Relaxed structures: BaEr2NiO5

Films of BaEr2NiO5 with (100) faces were cut to different thicknesses. Each has the bulk's composition, and bare surfaces. The in-plane lattice was held at the bulk's, and all atoms relaxed.

The (100) surface of BaEr2NiO5 (Immm), 3.7 Å film, spin-polarized, relaxed in PBEsol:
18
Lattice="11.1504 0 0 0 5.69 0 0 0 14.8497" pbc="T T F"
O 5.575 0 6.072
Er 3.227 0 6.619
Er 7.924 0 6.619
O 1.58 1.48 6.754
O 9.57 1.48 6.754
Ni 0 2.845 6.767
Ba 5.575 2.845 6.755
O 1.58 4.21 6.754
O 9.57 4.21 6.754
Ba 0 0 8.095
Ni 5.575 0 8.083
O 3.995 1.365 8.096
O 7.155 1.365 8.096
O 3.995 4.325 8.096
O 7.155 4.325 8.096
Er 2.349 2.845 8.23
Er 8.802 2.845 8.23
O 0 2.845 8.777

The (100) surface of BaEr2NiO5 (Immm), 3.7 Å film, spin-polarized, relaxed in r2SCAN:
18
Lattice="11.2953 0 0 0 5.7275 0 0 0 14.8497" pbc="T T F"
O 5.648 0 6.104
Er 3.28 0 6.631
Er 8.015 0 6.631
O 1.624 1.486 6.739
O 9.671 1.486 6.739
Ni 0 2.864 6.707
O 1.624 4.241 6.739
O 9.671 4.241 6.739
Ba 5.648 2.864 6.774
Ba 0 0 8.076
Ni 5.648 0 8.143
O 4.023 1.378 8.111
O 7.272 1.378 8.111
O 4.023 4.35 8.111
O 7.272 4.35 8.111
Er 2.368 2.864 8.219
Er 8.928 2.864 8.219
O 0 2.864 8.746
